Relaxed structures from a DFT study of Li on Mg's site in MgAl2O4 (Fd-3m)

They can include metastable forms and reference structures, such as a clean host or a free molecule. Learned potentials proposed many of the starting structures, and made any amorphous part.

A periodic cell (Al24LiMg11O48, charge -1), relaxed in r2SCAN:
84
Lattice="-8.0847 -4.0424 4.0424 -4.0424 4.0424 8.0847 -4.0424 8.0847 -4.0424" pbc="T T T"
Al -4.036 6.09 -2.031
Al -6.037 8.086 -2.026
O -5.958 6.168 -1.912
O -9.99 3.928 -0.119
O -4.155 6.166 -0.106
O -5.956 7.972 -0.107
Al -1.989 2.014 0.003
Al -8.113 4.046 0.001
Al -6.065 6.062 -0.003
O -3.931 1.911 0.108
O -6.176 4.148 0.108
O -7.967 5.953 0.106
Mg -7.073 1.01 1.008
Li -11.113 5.046 1.013
Mg -7.072 9.094 1.007
O -3.937 0.101 1.915
O -10.212 1.903 1.91
O -2.14 1.912 1.913
O -7.966 4.146 1.913
O -6.176 5.952 1.911
Al -4.039 2.014 2.019
Al -6.067 4.044 2.015
Al -8.114 6.057 2.012
Al -10.107 8.057 2.016
O -8.192 -0.108 2.121
O -5.95 2.13 2.127
O -12.241 3.927 2.133
O -4.152 3.933 2.129
O -9.993 6.175 2.131
O -8.188 7.979 2.128
Mg -5.066 -1.029 3.047
Mg -9.109 3.04 3.013
Mg -5.055 7.077 3.029
O -8.195 -1.91 3.927
O -10 -0.107 3.929
O -4.151 2.13 3.929
O -5.952 3.931 3.93
O -8.188 6.175 3.935
O -9.994 7.978 3.935
Al -8.079 -0.029 4.043
Al -6.064 2.02 4.042
Al -12.12 4.045 4.01
Al -4.036 4.04 4.042
Al -10.11 6.057 4.01
Al -8.083 8.087 4.039
O -6.17 0.121 4.148
O -7.978 1.913 4.145
O -6.171 8.198 4.149
O -7.975 9.988 4.146
O -10.209 4.145 4.156
O -12.017 5.952 4.156
Mg -11.114 1.01 5.049
Mg -7.073 5.052 5.05
Mg -11.115 9.095 5.05
O -12.014 4.147 5.948
O -3.932 4.147 5.94
O -10.211 5.952 5.947
O -7.975 0.122 5.953
O -6.167 1.915 5.955
O -7.974 8.199 5.951
Al -8.079 2.021 6.058
Al -10.106 4.043 6.055
Al -12.125 6.061 6.057
Al -14.149 8.086 6.085
Al -6.063 8.085 6.06
O -9.995 2.129 6.173
O -8.193 3.931 6.171
O -14.034 6.166 6.165
O -5.958 6.173 6.165
O -12.229 7.971 6.165
Mg -9.076 -1.028 7.057
Mg -5.035 3.044 7.087
Mg -9.093 7.077 7.067
O -8.193 2.132 7.971
O -9.993 3.932 7.97
O -12.227 6.166 7.968
Al -10.104 2.015 8.083
Al -8.081 4.042 8.087
Al -14.152 6.091 8.086
O -10.207 0.102 8.187
O -12.015 1.909 8.192
O -6.182 4.148 8.191
O -10.21 1.911 9.981
Al -12.119 2.014 10.133

A periodic cell (Al24LiMg11O48, charge +1), relaxed in r2SCAN:
84
Lattice="-8.0847 -4.0424 4.0424 -4.0424 4.0424 8.0847 -4.0424 8.0847 -4.0424" pbc="T T T"
Al -4.061 6.077 -2.032
Al -6.065 8.071 -2.011
O -5.946 6.14 -1.925
O -4.133 6.17 -0.104
O -5.943 7.988 -0.074
Al -2.021 2.012 -0.001
Al -6.001 6.068 -0.001
O -3.923 1.896 0.133
Al -7.991 4.094 0.071
O -6.111 4.14 0.118
O -7.826 5.979 0.083
O -9.837 4.47 0.45
Mg -7.079 1.048 1.033
Li -11.519 5.051 0.987
Mg -7.086 9.087 1.043
O -9.847 5.585 1.549
O -3.932 0.083 1.938
O -10.248 1.874 1.884
O -2.126 1.897 1.918
O -6.119 5.954 1.927
Al -4.018 1.994 2.044
Al -5.986 4.036 2.031
O -7.823 4.106 1.96
Al -8.006 5.992 1.961
O -8.231 -0.091 2.091
O -5.915 2.127 2.137
O -4.113 3.921 2.146
O -8.297 7.897 2.087
O -12.277 3.903 2.157
Mg -9.145 3.091 2.967
Mg -5.008 7.039 3.042
Mg -5.054 -1.049 3.098
O -10.084 7.874 3.821
O -8.245 -1.865 3.89
O -10.037 -0.104 3.912
O -5.918 3.946 3.948
O -8.312 6.122 3.855
Al -8.113 0.007 4.009
Al -6.078 2.059 4.012
O -4.14 2.133 3.963
Al -4.031 4.039 4.041
Al -12.142 4.05 4.027
Al -8.133 8.037 4.012
O -6.187 0.149 4.146
O -8.006 1.945 4.131
O -6.223 8.109 4.108
O -7.986 9.964 4.114
O -10.241 4.18 4.189
O -12.023 5.986 4.184
Al -10.143 6.035 4.22
Mg -7.104 5.041 5.016
Mg -11.11 1.01 5.057
Mg -11.144 9.086 5.054
O -7.963 0.125 5.926
O -6.19 1.991 5.946
O -8.018 8.162 5.897
Al -6.093 0.178 6.005
Al -8.12 2.068 6.037
O -12.049 4.204 5.991
O -3.88 4.168 5.978
O -10.255 5.994 6.042
Al -10.134 4.045 6.106
Al -12.166 6.089 6.12
O -5.99 6.16 6.144
Al -6.1 8.041 6.071
O -10.02 2.153 6.177
O -8.23 3.965 6.176
O -14.103 6.278 6.288
O -12.309 8.011 6.257
Mg -9.076 -1.02 7.026
Mg -5.042 3.082 7.08
Mg -9.044 7.07 7.115
O -8.2 2.134 7.959
O -10.014 3.95 7.992
O -12.336 6.241 8.034
Al -10.106 2.05 8.08
Al -8.083 4.045 8.107
Al -14.179 5.888 8.122
O -10.19 0.111 8.151
O -11.996 1.897 8.21
O -6.181 4.145 8.2
Al -10.104 0.061 9.967
O -10.197 1.92 9.986
Al -12.133 2.038 10.121

A periodic cell (Al24LiMg11O48, atomic moments summing to 0.9 μB), relaxed in r2SCAN:
84
Lattice="-8.0847 -4.0424 4.0424 -4.0424 4.0424 8.0847 -4.0424 8.0847 -4.0424" pbc="T T T"
Al -4.033 6.072 -2.029
O -5.953 6.167 -1.914
O -9.987 3.918 -0.124
O -4.147 6.172 -0.108
O -5.949 7.974 -0.112
Al -2.004 2.008 0.001
Al -8.094 4.051 0.006
Al -6.06 6.063 -0.001
O -3.929 1.906 0.107
O -6.171 4.154 0.106
O -7.965 5.956 0.103
Mg -7.068 1.008 1.015
Li -11.107 5.069 1.018
Mg -7.079 9.098 1.003
O -3.937 0.1 1.915
O -10.209 1.902 1.914
O -2.14 1.906 1.91
O -7.962 4.155 1.908
O -6.173 5.957 1.908
Al -2.014 0.002 2.008
Al -4.044 2.015 2.017
Al -6.058 4.044 2.02
Al -8.107 6.062 2.016
Al -10.111 8.067 2.011
O -8.193 -0.114 2.126
O -5.952 2.134 2.126
O -12.246 3.918 2.135
O -4.151 3.932 2.125
O -9.996 6.175 2.127
O -8.189 7.975 2.129
Mg -5.073 -1.026 3.042
Mg -9.105 3.047 3.018
Mg -5.05 7.071 3.031
O -8.2 -1.911 3.921
O -9.996 -0.114 3.93
O -4.153 2.131 3.926
O -5.95 3.934 3.928
O -8.188 6.173 3.935
O -9.994 7.975 3.934
Al -8.076 -0.013 4.046
Al -6.065 2.025 4.042
Al -4.037 4.039 4.035
Al -12.117 4.05 4.028
Al -10.106 6.062 4.016
Al -8.083 8.078 4.04
O -6.172 0.123 4.146
O -7.978 1.917 4.144
O -10.214 4.155 4.16
O -12.02 5.956 4.158
O -6.168 8.195 4.152
O -7.972 9.983 4.151
Mg -7.073 5.046 5.05
Mg -11.119 9.098 5.044
Mg -11.108 1.008 5.054
O -7.977 0.123 5.95
O -3.932 4.143 5.939
O -10.214 5.957 5.95
O -6.168 1.915 5.955
O -12.017 4.154 5.951
O -7.971 8.195 5.955
Al -8.08 2.025 6.057
Al -10.102 4.044 6.065
Al -12.124 6.062 6.062
Al -6.06 8.077 6.063
O -9.996 2.133 6.171
O -8.195 3.934 6.173
O -14.036 6.167 6.169
O -5.957 6.169 6.165
O -12.235 7.974 6.174
Mg -9.08 -1.026 7.049
Mg -5.039 3.04 7.084
Mg -9.091 7.071 7.073
O -8.197 2.131 7.97
O -9.998 3.932 7.972
O -12.23 6.172 7.975
Al -10.106 2.015 8.079
Al -8.087 4.039 8.086
Al -14.152 6.071 8.089
O -10.207 0.1 8.185
O -12.016 1.906 8.193
O -6.183 4.143 8.191
O -10.213 1.907 9.982
Al -10.115 0.002 10.108
Al -12.122 2.008 10.118

A periodic cell (Al52LiMg25O104, charge -1), relaxed in r2SCAN:
182
Lattice="12.1271 4.0424 0 4.0424 0 12.1271 0 -12.1271 4.0424" pbc="T T T"
Al 6.061 2.018 0.004
Mg 9.097 1.012 1.011
O 1.915 -2.144 1.914
O 9.992 -2.127 1.91
O 4.164 0.106 1.914
O 12.236 0.109 1.911
Al 2.018 -4.04 2.018
Al 8.083 -2.021 2.019
Al 6.058 0.004 2.017
Al 12.132 2.049 2.016
O 3.936 -4.153 2.132
O 6.174 -1.913 2.132
O 7.975 -0.111 2.132
O 10.208 2.123 2.134
Mg 7.078 -5.056 3.034
Mg 3.01 -0.99 3.011
Mg 11.121 -1.011 3.032
O 6.173 -8.193 3.931
O 3.935 -5.954 3.931
O 12.009 -5.946 3.924
O 2.132 -4.153 3.934
O 10.207 -4.144 3.928
O 7.974 -1.912 3.932
O 6.174 -0.112 3.934
O 12.012 2.122 3.94
Al 8.087 -8.083 4.046
Al 2.018 -6.067 4.045
Al 10.136 -6.068 4.046
Al 12.131 -4.072 4.045
Al 4.039 -4.042 4.04
Al 6.06 -2.019 4.04
Al 8.083 0 4.044
Al 10.108 2.023 4.039
O 4.164 -10.213 4.15
O 1.914 -7.961 4.15
O 9.983 -7.978 4.149
O 5.952 -3.931 4.15
O 4.145 -2.126 4.147
O 8.195 -6.173 4.152
O 12.236 -2.132 4.153
O 1.915 0.106 4.166
O 9.993 0.105 4.154
O 8.19 1.909 4.156
Mg 13.137 1.012 5.049
Li 1.012 -11.119 5.055
Mg 5.051 -7.077 5.053
Mg 9.099 -3.033 5.052
Mg 5.051 1.01 5.052
O 5.953 -10.216 5.955
O 8.195 -7.976 5.954
O 1.912 -6.175 5.954
O 9.984 -6.172 5.955
O 4.152 -3.932 5.952
O 12.235 -3.92 5.955
O 5.952 -2.131 5.952
O 8.192 0.106 5.957
O 9.995 1.907 5.958
Al 4.013 -10.111 6.059
Al 2.018 -8.115 6.06
Al 10.135 -8.082 6.059
Al 8.089 -6.068 6.059
Al 6.064 -4.042 6.062
Al 4.039 -2.019 6.063
Al 12.132 -2.026 6.06
Al 10.106 -0.002 6.063
Al 8.084 2.019 6.065
O 2.139 -9.989 6.182
O 3.941 -8.187 6.178
O 12.01 -8.204 6.182
O 6.172 -5.952 6.173
O 7.973 -4.15 6.173
O 2.131 -1.915 6.173
O 10.215 -1.91 6.175
O 3.935 -0.112 6.173
O 12.018 -0.108 6.175
Mg 11.141 -5.077 7.049
Mg 7.074 -9.096 7.07
Mg 3.03 -5.058 7.072
Mg 7.071 -1.012 7.081
O 3.941 -9.993 7.983
O 2.135 -8.187 7.983
O 10.207 -8.2 7.983
O 7.974 -5.952 7.975
O 6.173 -4.152 7.973
O 3.932 -1.915 7.974
O 12.018 -1.909 7.978
O 10.217 -0.109 7.975
Al 2.017 -10.111 8.056
Al 4.04 -8.088 8.083
Al 12.132 -8.081 8.055
Al 6.066 -6.064 8.085
Al 8.09 -4.045 8.081
Al 10.109 -2.026 8.082
Al 4.045 0.003 8.087
Al 12.129 -0.001 8.085
Al 14.151 2.024 8.085
O 5.958 -7.974 8.198
O 4.156 -6.17 8.196
O 12.235 -6.172 8.206
O 10.007 -3.943 8.184
O 8.2 -2.137 8.189
O 5.955 0.109 8.196
O 14.042 0.111 8.197
O 12.238 1.911 8.196
Mg 9.097 -7.075 9.092
Mg 5.053 -3.03 9.097
Mg 13.138 -3.035 9.094
Mg 9.093 1.011 9.097
O 4.153 -7.971 10
O 12.236 -7.976 9.995
O 5.957 -6.17 9.999
O 14.039 -6.173 9.996
O 8.199 -3.939 9.991
O 10.002 -2.137 9.991
O 4.149 0.106 9.982
O 12.239 0.111 9.997
O 14.044 1.919 10.002
Al 6.063 -8.084 10.108
Al 14.145 -8.082 10.103
Al 4.044 -6.062 10.106
Al 12.131 -6.069 10.101
Al 10.108 -4.046 10.1
Al 8.084 -2.02 10.107
Al 6.06 0.003 10.135
Al 14.151 0.004 10.108
Al 12.128 2.024 10.109
O 6.174 -9.995 10.215
O 7.976 -8.195 10.216
O 10.213 -5.955 10.217
O 3.932 -4.153 10.215
O 12.016 -4.152 10.217
O 6.179 -1.921 10.207
O 14.258 -1.911 10.216
O 7.984 -0.115 10.207
O 10.215 2.131 10.213
Mg 3.032 -9.1 11.117
Mg 11.119 -9.094 11.112
Mg 7.075 -5.046 11.12
Mg 11.109 -1.007 11.116
Mg 15.181 3.054 11.138
O 7.976 -9.995 12.016
O 6.175 -8.193 12.016
O 14.255 -8.197 12.017
O 3.931 -5.954 12.016
O 12.016 -5.955 12.018
O 10.215 -4.155 12.017
O 7.984 -1.921 12.011
O 6.182 -0.12 12.009
O 14.256 -0.111 12.015
O 12.017 2.128 12.015
Al 6.06 -10.11 12.132
Al 8.082 -8.087 12.131
Al 10.105 -6.066 12.127
Al 4.047 -4.037 12.131
Al 12.127 -4.042 12.125
Al 6.06 -1.993 12.131
Al 14.147 -2.02 12.127
Al 8.055 0.004 12.131
O 4.152 -10.216 12.238
O 9.994 -7.978 12.239
O 8.194 -6.176 12.239
O 5.955 -3.932 12.236
O 14.037 -3.929 12.233
O 4.15 -2.143 12.233
O 12.233 -2.129 12.233
O 9.995 0.109 12.236
Mg 5.053 -7.076 13.139
Mg 13.14 -7.075 13.139
Mg 9.094 -3.03 13.137
O 5.957 -10.214 14.027
O 8.187 -7.981 14.046
O 9.995 -6.176 14.039
O 12.232 -3.932 14.034
Al 4.046 -10.111 14.178
O 3.929 -8.186 14.249
Al 10.104 -8.088 14.152
Al 8.082 -6.065 14.151
O 14.25 -5.95 14.249
Al 14.151 -4.045 14.15
O 12.016 -8.196 14.256
O 6.175 -5.954 14.255
Mg 7.051 -9.117 15.182

A periodic cell (Al24LiMg11O48, charge -1), relaxed in HSE06:
84
Lattice="-8.0847 -4.0424 4.0424 -4.0424 4.0424 8.0847 -4.0424 8.0847 -4.0424" pbc="T T T"
Al -4.037 6.092 -2.028
Al -6.034 8.083 -2.025
O -5.959 6.165 -1.911
O -9.987 3.924 -0.121
O -4.153 6.165 -0.105
O -5.959 7.971 -0.106
Al -1.99 2.015 0.002
Al -8.113 4.043 0
Al -6.062 6.061 -0.001
O -3.93 1.908 0.108
O -6.176 4.149 0.108
O -7.964 5.951 0.108
Mg -7.072 1.009 1.008
Li -11.113 5.051 1.01
Mg -7.075 9.095 1.008
O -3.934 0.102 1.915
O -10.214 1.902 1.909
O -2.142 1.908 1.911
O -7.964 4.148 1.91
O -6.177 5.951 1.911
Al -4.041 2.014 2.017
Al -6.065 4.044 2.015
Al -8.114 6.058 2.015
Al -10.108 8.058 2.014
O -8.195 -0.107 2.123
O -5.951 2.131 2.13
O -12.242 3.925 2.134
O -4.152 3.93 2.129
O -9.988 6.182 2.134
O -8.19 7.979 2.13
Mg -5.066 -1.029 3.046
Mg -9.11 3.044 3.013
Mg -5.054 7.076 3.028
O -8.201 -1.904 3.922
O -9.999 -0.107 3.928
O -4.154 2.132 3.927
O -5.95 3.93 3.929
O -8.188 6.175 3.935
O -9.992 7.979 3.933
Al -8.079 -0.027 4.044
Al -6.067 2.02 4.045
Al -12.123 4.043 4.009
Al -4.035 4.043 4.039
Al -10.108 6.059 4.009
Al -8.082 8.085 4.041
O -6.17 0.122 4.147
O -7.978 1.915 4.144
O -6.171 8.2 4.148
O -7.974 9.987 4.149
O -10.213 4.148 4.159
O -12.014 5.95 4.158
Mg -7.073 5.051 5.049
Mg -11.115 9.094 5.048
Mg -11.114 1.008 5.051
O -12.014 4.149 5.945
O -3.93 4.148 5.938
O -10.211 5.95 5.944
O -7.975 0.121 5.953
O -6.167 1.916 5.956
O -7.974 8.2 5.952
Al -8.078 2.02 6.056
Al -10.107 4.044 6.058
Al -12.124 6.061 6.06
Al -14.148 8.085 6.088
Al -6.064 8.085 6.058
O -9.993 2.131 6.172
O -8.194 3.93 6.172
O -14.033 6.166 6.165
O -5.957 6.174 6.165
O -12.229 7.971 6.164
Mg -9.076 -1.03 7.057
Mg -5.035 3.046 7.088
Mg -9.094 7.075 7.068
O -8.195 2.131 7.969
O -9.994 3.93 7.971
O -12.229 6.165 7.969
Al -10.105 2.013 8.081
Al -8.084 4.041 8.088
Al -14.151 6.092 8.085
O -10.207 0.101 8.189
O -12.014 1.91 8.193
O -6.184 4.149 8.193
O -10.211 1.909 9.98
Al -12.12 2.016 10.132

A periodic cell (Al24LiMg11O48, net moment 1 μB), relaxed in HSE06:
84
Lattice="-8.0847 -4.0424 4.0424 -4.0424 4.0424 8.0847 -4.0424 8.0847 -4.0424" pbc="T T T"
Al -4.039 6.083 -2.03
Al -6.041 8.088 -2.025
O -5.954 6.162 -1.918
O -9.988 3.925 -0.116
O -4.146 6.164 -0.114
O -5.951 7.965 -0.106
Al -1.996 2.021 0.004
Al -8.108 4.04 0.002
Al -6.047 6.057 -0.016
O -3.924 1.908 0.116
O -6.176 4.153 0.114
O -7.96 5.956 0.119
Li -11.284 4.889 0.839
Mg -7.068 1.007 1.009
Mg -7.073 9.094 0.996
O -3.929 0.102 1.919
O -10.223 1.894 1.899
O -2.133 1.911 1.917
O -7.962 4.158 1.917
O -6.141 5.955 1.912
Al -4.031 2.012 2.023
Al -6.045 4.033 2.013
Al -7.996 6.041 2.002
O -8.196 -0.105 2.121
O -5.948 2.132 2.126
O -12.238 3.925 2.135
O -4.145 3.926 2.132
O -8.221 7.949 2.117
O -9.936 6.232 2.186
Mg -5.061 -1.022 3.044
Mg -9.112 3.034 3.01
Mg -5.027 7.08 3.04
O -8.197 -1.901 3.925
O -10.002 -0.105 3.926
O -4.158 2.133 3.934
O -5.95 3.939 3.923
O -8.215 6.166 3.907
O -10.006 7.949 3.901
Al -8.088 -0.021 4.035
Al -6.07 2.038 4.026
Al -12.121 4.04 4.014
Al -4.03 4.044 4.043
Al -8.08 8.088 4.042
O -7.978 1.916 4.144
Al -10.121 6.041 4.126
O -6.187 8.187 4.137
O -7.987 9.981 4.136
O -6.17 0.127 4.156
O -10.205 4.158 4.161
O -12.003 5.955 4.162
Mg -11.126 9.094 5.05
Mg -11.113 1.007 5.054
Mg -7.071 5.046 5.051
O -12.009 4.153 5.946
O -3.927 4.154 5.947
O -7.986 8.187 5.936
O -7.966 0.127 5.953
Al -6.084 0.091 6.038
O -6.172 1.947 5.95
O -10.21 5.955 5.981
Al -8.097 2.038 6.052
Al -10.11 4.033 6.078
Al -12.139 6.057 6.076
Al -14.147 8.088 6.081
Al -6.063 8.077 6.059
O -9.996 2.132 6.174
O -8.2 3.939 6.173
O -14.04 6.162 6.168
O -5.959 6.174 6.163
O -12.228 7.965 6.172
Mg -9.078 -1.022 7.062
Mg -5.041 3.061 7.081
Mg -9.082 7.08 7.096
O -8.189 2.132 7.964
O -9.991 3.926 7.977
O -12.236 6.164 7.976
Al -10.1 2.012 8.092
Al -8.079 4.044 8.093
Al -14.152 6.083 8.083
O -10.204 0.102 8.194
O -12.006 1.908 8.199
O -6.176 4.154 8.196
O -10.206 1.91 9.989
Al -12.119 2.021 10.126

A periodic cell (Al24LiMg11O48, charge +1), relaxed in HSE06:
84
Lattice="-8.0847 -4.0424 4.0424 -4.0424 4.0424 8.0847 -4.0424 8.0847 -4.0424" pbc="T T T"
Al -4.062 6.078 -2.034
Al -6.062 8.07 -2.011
O -5.945 6.142 -1.925
O -4.13 6.173 -0.107
O -5.941 7.989 -0.076
Al -2.02 2.013 -0.001
Al -5.999 6.069 -0.002
O -3.921 1.893 0.135
Al -7.998 4.098 0.073
O -6.116 4.14 0.117
O -7.819 5.981 0.081
O -9.828 4.496 0.471
Mg -7.082 1.047 1.031
Li -11.513 5.052 0.989
Mg -7.087 9.084 1.042
O -9.838 5.563 1.526
O -3.929 0.083 1.936
O -10.248 1.874 1.884
O -2.126 1.897 1.915
O -6.123 5.952 1.927
Al -4.017 1.992 2.046
Al -5.987 4.034 2.03
O -7.818 4.107 1.958
Al -8.012 5.99 1.957
O -8.229 -0.094 2.096
O -5.914 2.124 2.137
O -4.116 3.92 2.148
O -8.3 7.899 2.089
O -12.276 3.905 2.154
Mg -9.145 3.096 2.965
Mg -5.01 7.04 3.04
Mg -5.055 -1.053 3.099
O -10.083 7.875 3.823
O -8.245 -1.868 3.895
O -10.035 -0.105 3.913
O -5.918 3.943 3.948
O -8.315 6.125 3.856
Al -8.112 0.005 4.012
Al -6.078 2.057 4.01
O -4.142 2.134 3.963
Al -4.034 4.038 4.041
Al -12.143 4.053 4.025
Al -8.136 8.036 4.013
O -6.187 0.149 4.148
O -8.003 1.945 4.132
O -6.223 8.114 4.109
O -7.985 9.963 4.115
O -10.243 4.181 4.192
O -12.023 5.986 4.187
Al -10.146 6.036 4.22
Mg -7.104 5.043 5.016
Mg -11.11 1.009 5.058
Mg -11.146 9.087 5.055
O -7.961 0.127 5.925
O -6.189 1.987 5.947
O -8.015 8.162 5.896
Al -6.094 0.177 6.006
Al -8.122 2.069 6.035
O -12.046 4.206 5.991
O -3.881 4.168 5.977
O -10.256 5.994 6.038
Al -10.135 4.044 6.107
Al -12.169 6.088 6.122
O -5.988 6.161 6.146
Al -6.099 8.041 6.074
O -10.02 2.154 6.179
O -8.231 3.963 6.176
O -14.103 6.277 6.286
O -12.314 8.009 6.254
Mg -9.073 -1.02 7.026
Mg -5.039 3.082 7.082
Mg -9.044 7.071 7.116
O -8.202 2.133 7.955
O -10.013 3.949 7.991
O -12.34 6.24 8.031
Al -10.107 2.052 8.08
Al -8.082 4.043 8.106
Al -14.182 5.889 8.122
O -10.191 0.11 8.154
O -11.996 1.896 8.21
O -6.181 4.147 8.2
Al -10.106 0.06 9.967
O -10.2 1.918 9.983
Al -12.134 2.036 10.124

A periodic cell (Al24LiMg11O48, net moment 1 μB), relaxed in HSE06:
84
Lattice="-8.0847 -4.0424 4.0424 -4.0424 4.0424 8.0847 -4.0424 8.0847 -4.0424" pbc="T T T"
Al -2.022 4.024 -2.01
Al -4.036 6.086 -2.024
Al -6.041 8.082 -2.029
O -5.951 6.165 -1.905
O -9.948 3.878 -0.162
O -4.147 6.174 -0.104
O -5.952 7.976 -0.102
Al -1.992 2.005 0
Al -8.002 4.058 0.017
Al -6.048 6.076 0.003
O -3.923 1.901 0.11
O -6.147 4.147 0.106
O -7.962 5.942 0.107
Mg -7.072 1.011 1.019
Mg -7.084 9.093 1.006
Li -11.249 5.198 1.143
O -3.934 0.101 1.911
O -10.207 1.899 1.9
O -2.134 1.902 1.906
O -7.964 4.142 1.901
O -6.177 5.945 1.908
Al -4.037 2.011 2.016
Al -6.051 4.042 2.027
Al -8.109 6.059 2.019
Al -10.108 8.068 2.011
O -8.195 -0.113 2.118
O -5.948 2.134 2.127
O -12.238 3.924 2.136
O -4.149 3.933 2.127
O -9.991 6.178 2.133
O -8.189 7.974 2.135
Mg -5.061 -1.027 3.04
Mg -9.11 3.043 3.023
Mg -5.047 7.055 3.023
O -8.189 -1.914 3.918
O -9.994 -0.115 3.929
O -4.149 2.134 3.927
O -5.95 3.932 3.928
O -8.197 6.169 3.937
O -10.002 7.977 3.938
Al -8.076 -0.022 4.037
Al -6.065 2.017 4.041
Al -12.123 4.048 4.018
Al -4.047 4.042 4.027
Al -10.114 6.063 4.018
Al -8.098 8.07 4.047
O -6.167 0.118 4.144
O -7.976 1.914 4.142
O -6.17 8.168 4.148
O -7.964 9.983 4.146
O -10.219 4.159 4.162
O -12.029 5.967 4.163
Mg -11.108 1.006 5.047
Mg -11.117 9.108 5.049
Mg -7.074 5.047 5.05
O -7.972 0.118 5.944
O -3.918 4.141 5.936
O -7.967 8.196 5.95
O -6.168 1.914 5.951
O -12.025 4.164 5.961
O -10.227 5.965 5.96
Al -8.08 2.023 6.052
Al -10.106 4.049 6.06
Al -12.124 6.057 6.058
O -9.999 2.138 6.167
O -8.198 3.934 6.17
O -14.046 6.193 6.189
O -5.952 6.163 6.166
O -12.262 7.987 6.196
Mg -9.079 -1.025 7.037
Mg -5.038 3.038 7.08
Mg -9.069 7.065 7.067
O -8.202 2.13 7.967
O -10.002 3.938 7.971
O -12.255 6.194 7.98
Al -10.109 2.032 8.066
Al -8.08 4.039 8.084
Al -14.164 5.983 8.099
O -10.206 0.102 8.16
O -12.011 1.904 8.191
O -6.179 4.14 8.189
Al -10.121 0.014 10.017
O -10.208 1.9 9.977
Al -12.122 2.016 10.124

A periodic cell (Al24LiMg11O48, charge +1), relaxed in DD-RSH-CAM:
84
Lattice="-8.0847 -4.0424 4.0424 -4.0424 4.0424 8.0847 -4.0424 8.0847 -4.0424" pbc="T T T"
Al -4.061 6.079 -2.033
Al -6.061 8.072 -2.012
O -5.94 6.146 -1.922
O -4.136 6.175 -0.109
O -5.936 7.986 -0.079
Al -2.019 2.012 0
Al -5.999 6.07 -0.004
O -3.918 1.891 0.136
Al -7.999 4.099 0.073
O -6.121 4.143 0.119
O -7.81 5.978 0.086
O -9.804 4.508 0.481
Mg -7.081 1.043 1.033
Li -11.496 5.054 0.991
Mg -7.096 9.082 1.031
O -9.814 5.553 1.518
O -3.925 0.087 1.933
O -10.252 1.867 1.875
O -2.13 1.895 1.913
O -6.128 5.95 1.922
Al -4.019 1.992 2.041
Al -5.989 4.034 2.028
O -7.81 4.111 1.953
Al -8.012 5.989 1.958
O -8.231 -0.099 2.102
O -5.912 2.128 2.141
O -4.123 3.917 2.147
O -8.305 7.899 2.094
O -12.283 3.901 2.159
Mg -9.144 3.099 2.962
Mg -5.014 7.038 3.037
Mg -5.055 -1.057 3.101
O -10.082 7.876 3.826
O -8.251 -1.862 3.888
O -10.031 -0.108 3.911
O -5.916 3.94 3.942
O -8.32 6.125 3.859
Al -8.109 0.006 4.014
Al -6.08 2.059 4.009
O -4.147 2.14 3.954
Al -4.037 4.041 4.034
Al -12.143 4.053 4.025
Al -8.139 8.029 4.015
O -8.001 1.944 4.135
O -6.228 8.111 4.114
O -7.981 9.954 4.12
O -6.187 0.155 4.156
O -10.248 4.19 4.197
O -12.019 5.983 4.195
Al -10.145 6.041 4.237
Mg -7.101 5.04 5.021
Mg -11.111 1.01 5.057
Mg -11.151 9.096 5.06
O -7.957 0.134 5.925
O -6.19 1.99 5.946
O -8.011 8.163 5.895
Al -6.093 0.193 6.012
Al -8.123 2.073 6.034
O -12.044 4.208 5.991
O -3.878 4.17 5.968
O -10.262 5.991 6.041
Al -10.137 4.042 6.108
Al -12.174 6.088 6.128
Al -6.1 8.039 6.078
O -10.017 2.158 6.181
O -8.236 3.959 6.18
O -5.983 6.164 6.151
O -14.104 6.275 6.285
O -12.322 8.005 6.254
Mg -9.071 -1.022 7.025
Mg -5.034 3.082 7.084
Mg -9.047 7.072 7.118
O -8.208 2.139 7.953
O -10.01 3.944 7.987
O -12.345 6.238 8.029
O -10.196 0.112 8.148
Al -10.11 2.053 8.078
Al -8.082 4.045 8.107
Al -14.182 5.872 8.116
O -11.995 1.895 8.209
O -6.183 4.15 8.202
Al -10.108 0.054 9.948
O -10.201 1.91 9.977
Al -12.133 2.035 10.122
